Triclinic Ba3SrSb4H4 from first principles

This crystal was derived from BaSbH (P1) by replacing 25% of the Ba by Sr in an ordered pattern.

Method
Quantum ESPRESSO relaxed the cell in PBEsol, with GBRV 1.5 ultrasoft PBEsol pseudopotentials, cutoffs of 40 Ry for the orbitals and 320 Ry for the density, and Gaussian smearing of 0.1 eV. A copy was also relaxed with the machine-learned potential PET-OMat-S.

Computing times, on virtual CPUs of a shared AMD EPYC server
Method | k-points | One run
PBEsol (Quantum ESPRESSO) | 7×5×5 | 3.5 min on 16 CPUs
PET-OMat-S | n/a | under 1 s on 1 CPU
One run is the wall time to compute the 12-atom cell from scratch, at fixed geometry with those k-points, plus any analysis of its bands, orbitals and charges, which differs between methods.

An atom moved by 0.8 Å as the cell relaxed, so its bonds may not be those that it was built with. Spin-orbit coupling is left out of the properties listed below, though the crystal holds Sb.

Structure
Triclinic, P1 (No. 1), with a = 5.380 Å, b = 8.339 Å, c = 8.349 Å, α = 68.0°, β = 71.2°, γ = 71.3°
H (0.461, 0.197, 0.762), (0.971, 0.643, 0.459), (0.606, 0.197, 0.771), (0.989, 0.707, 0.356)
Sb (0.381, 0.992, 0.291), (0.877, 0.478, 0.811), (0.145, 0.216, 0.538), (0.641, 0.729, 0.034)
Sr (0.012, 0.021, 0.002)
Ba (0.511, 0.522, 0.502), (0.257, 0.441, 0.088), (0.763, 0.936, 0.583)

Properties
Property | Method and value
Band gap (eV) | PBEsol gives 0.18
Formation energy (eV/atom) | PBEsol gives −0.663, PET-OMat-S gives −0.632
Volume per atom (Å³) | PBEsol gives 26.67, PET-OMat-S gives 28.58
Bulk modulus (GPa) | PET-OMat-S gives 27

The PBEsol gap is so narrow that the bands may be crossed or inverted. r2SCAN in the program VASP has no result, as its relaxation didn't settle in 14 steps.

Stability
At 0 K, PET-OMat-S finds no imaginary vibration in a supercell of 24 atoms.